Relaxed structures: BaSi2

A uniaxial stress strained BaSi2 along [010]. Positive strain is tensile. The atoms and the rest of the lattice relaxed, so that the only stress is the imposed one.

BaSi2 (Pnma), -1% uniaxial strain along [010], relaxed in r2SCAN:
{"group": "Pnma", "cell": {"a": 9.088, "b": 6.683, "c": 11.62}, "sites": [["Ba", "4c", 0.0133, 0.25, 0.809], ["Ba", "4c", 0.1565, 0.75, 0.5963], ["Si", "4c", 0.0885, 0.75, 0.9103], ["Si", "4c", 0.1973, 0.25, 0.5332], ["Si", "8d", 0.1939, 0.0713, 0.3556]]}

BaSi2 (Pnma), -1% uniaxial strain along [010], relaxed in PBEsol:
{"group": "Pnma", "cell": {"a": 8.894, "b": 6.554, "c": 11.374}, "sites": [["Ba", "4c", 0.0158, 0.25, 0.812], ["Ba", "4c", 0.1595, 0.75, 0.5963], ["Si", "4c", 0.0872, 0.75, 0.9076], ["Si", "4c", 0.1929, 0.25, 0.536], ["Si", "8d", 0.1886, 0.067, 0.3538]]}

BaSi2 (Pnma), -2% uniaxial strain along [010], relaxed in r2SCAN:
{"group": "Pnma", "cell": {"a": 9.131, "b": 6.616, "c": 11.643}, "sites": [["Ba", "4c", 0.0126, 0.25, 0.8103], ["Ba", "4c", 0.1555, 0.75, 0.5971], ["Si", "4c", 0.0903, 0.75, 0.9103], ["Si", "4c", 0.1966, 0.25, 0.5328], ["Si", "8d", 0.1932, 0.0695, 0.3557]]}

BaSi2 (Pnma), -2% uniaxial strain along [010], relaxed in PBEsol:
{"group": "Pnma", "cell": {"a": 8.931, "b": 6.488, "c": 11.404}, "sites": [["Ba", "4c", 0.0153, 0.25, 0.813], ["Ba", "4c", 0.1591, 0.75, 0.5976], ["Si", "4c", 0.0891, 0.75, 0.908], ["Si", "4c", 0.1919, 0.25, 0.5358], ["Si", "8d", 0.1878, 0.0651, 0.3543]]}

BaSi2 (Pnma), -3% uniaxial strain along [010], relaxed in r2SCAN:
{"group": "Pnma", "cell": {"a": 9.178, "b": 6.548, "c": 11.666}, "sites": [["Ba", "4c", 0.0119, 0.25, 0.8115], ["Ba", "4c", 0.1542, 0.75, 0.5981], ["Si", "4c", 0.0921, 0.75, 0.9102], ["Si", "4c", 0.1959, 0.25, 0.5324], ["Si", "8d", 0.1926, 0.0676, 0.3557]]}

BaSi2 (Pnma), -3% uniaxial strain along [010], relaxed in PBEsol:
{"group": "Pnma", "cell": {"a": 8.965, "b": 6.422, "c": 11.434}, "sites": [["Ba", "4c", 0.0144, 0.25, 0.814], ["Ba", "4c", 0.1582, 0.75, 0.5989], ["Si", "4c", 0.0908, 0.75, 0.9085], ["Si", "4c", 0.1909, 0.25, 0.5355], ["Si", "8d", 0.1874, 0.063, 0.3547]]}

BaSi2 (Pnma), -3% uniaxial strain along [010], other dimensions held, relaxed in r2SCAN:
{"group": "Pnma", "cell": {"a": 9.05, "b": 6.548, "c": 11.598}, "sites": [["Ba", "4c", 0.0131, 0.25, 0.8104], ["Ba", "4c", 0.1581, 0.75, 0.5979], ["Si", "4c", 0.0898, 0.75, 0.9102], ["Si", "4c", 0.1954, 0.25, 0.5333], ["Si", "8d", 0.192, 0.068, 0.356]]}

BaSi2 (Pnma), -3% uniaxial strain along [010], other dimensions held, relaxed in PBEsol:
{"group": "Pnma", "cell": {"a": 8.862, "b": 6.422, "c": 11.347}, "sites": [["Ba", "4c", 0.0157, 0.25, 0.8138], ["Ba", "4c", 0.1614, 0.75, 0.5983], ["Si", "4c", 0.0893, 0.75, 0.9078], ["Si", "4c", 0.1901, 0.25, 0.5364], ["Si", "8d", 0.1862, 0.0634, 0.3544]]}
